Computed properties of La2CdSi (Amm2)

The starting structure is that of GdGa (Cmcm), with Gd replaced by La and Ga replaced by equal parts of Cd and Si in one ordered arrangement.

PBE: plane-wave DFT (VASP), gave the structure
MACE-MPA-0: machine-learned potential, relaxed for itself

Computing times, on virtual CPUs of a shared server
Method | k-points | One run
PBE (VASP) | 8×9×9 | 3.4 min on 1 CPU
MACE-MPA-0 | n/a | under 1 s on 1 CPU
One run is the wall time to compute the 4-atom cell from scratch, at fixed geometry with those k-points, plus any analysis of its bands, orbitals and charges, which differs between methods.

The density of states is a broadened average over interpolated bands, and can be 20% or more from the value at the Fermi level itself. The Fermi velocity is from interpolated bands, which at times puts it 10 to 20% too low.

The crystal is orthorhombic, Amm2 (No. 38), with a = 4.369 Å, b = 4.527 Å, c = 11.688 Å. Its sites are Si 2a (0, 0, 0.0772); Cd 2b (1/2, 0, 0.9318); La 2a (0, 0, 0.3513), 2b (1/2, 0, 0.6397).

Property | PBE | MACE-MPA-0
Formation energy (eV/atom) | −0.460 | −0.467
Volume per atom (Å³) | 28.89 | 28.96
Bulk modulus (GPa) | n/a | 45
Density of states at E_F (states/eV per atom) | 1.08 | n/a
Mean Fermi velocity (10⁵ m/s) | 2.0 | n/a

It has no band gap in PBE, and the states at the Fermi level are mainly La d.

At 0 K, MACE-MPA-0 finds no imaginary vibration in a supercell of 64 atoms.